Relaxed structures: NbFeNiGa

One point defect at a time was put into NbFeNiGa: Ni vacancy; Fe-on-Nb antisite. The perfect cell has 32 atoms. Its lattice was held, and the atoms relaxed.

A neutral Ni vacancy in NbFeNiGa (I-4m2), 32-atom cell, relaxed in r2SCAN:
{"group": "I-4m2", "cell": {"a": 7.759, "c": 13.713}, "sites": [["Fe", "2c", 0, 0.5, 0.25], ["Fe", "2d", 0, 0.5, 0.75], ["Fe", "4e", 0, 0, 0.242], ["Fe", "8g", 0.2401, 0.2401, 0.5], ["Ga", "8i", 0, 0.2518, 0.8784], ["Ga", "8i", 0, 0.255, 0.3694], ["Nb", "8i", 0, 0.2426, 0.1122], ["Nb", "8i", 0, 0.2438, 0.6287], ["Ni", "2b", 0, 0, 0.5], ["Ni", "4f", 0, 0.5, 0.5043], ["Ni", "8h", 0.2477, 0.2523, 0.25]]}

A neutral Ni vacancy in NbFeNiGa (I-4m2), 32-atom cell, relaxed in PBEsol:
{"group": "I-4m2", "cell": {"a": 7.697, "c": 13.751}, "sites": [["Fe", "2c", 0, 0.5, 0.25], ["Fe", "2d", 0, 0.5, 0.75], ["Fe", "4e", 0, 0, 0.242], ["Fe", "8g", 0.2395, 0.2395, 0.5], ["Ga", "8i", 0, 0.2514, 0.8793], ["Ga", "8i", 0, 0.2547, 0.3697], ["Nb", "8i", 0, 0.243, 0.1123], ["Nb", "8i", 0, 0.2442, 0.6291], ["Ni", "2b", 0, 0, 0.5], ["Ni", "4f", 0, 0.5, 0.5041], ["Ni", "8h", 0.2475, 0.2525, 0.25]]}

A neutral Fe-on-Nb antisite in NbFeNiGa (I-4m2), 32-atom cell, spin-polarized, relaxed in r2SCAN:
{"group": "I-4m2", "cell": {"a": 7.759, "c": 13.713}, "sites": [["Fe", "2a", 0, 0, 0], ["Fe", "8i", 0, 0.2422, 0.1225], ["Fe", "8i", 0, 0.2504, 0.6234], ["Ga", "2c", 0, 0.5, 0.25], ["Ga", "2d", 0, 0.5, 0.75], ["Ga", "4e", 0, 0, 0.253], ["Ga", "8g", 0.246, 0.246, 0], ["Nb", "2b", 0, 0, 0.5], ["Nb", "4f", 0, 0.5, 0.5004], ["Nb", "8h", 0.2488, 0.2512, 0.75], ["Ni", "8i", 0, 0.2463, 0.8783], ["Ni", "8i", 0, 0.2512, 0.376]]}

A neutral Fe-on-Nb antisite in NbFeNiGa (I-4m2), 32-atom cell, spin-polarized, relaxed in PBEsol:
{"group": "I-4m2", "cell": {"a": 7.697, "c": 13.751}, "sites": [["Fe", "2a", 0, 0, 0], ["Fe", "8i", 0, 0.2434, 0.1237], ["Fe", "8i", 0, 0.2494, 0.6239], ["Ga", "2c", 0, 0.5, 0.25], ["Ga", "2d", 0, 0.5, 0.75], ["Ga", "4e", 0, 0, 0.252], ["Ga", "8g", 0.2443, 0.2443, 0], ["Nb", "2b", 0, 0, 0.5], ["Nb", "4f", 0, 0.5, 0.501], ["Nb", "8h", 0.2499, 0.2501, 0.75], ["Ni", "8i", 0, 0.2428, 0.8781], ["Ni", "8i", 0, 0.2502, 0.3769]]}
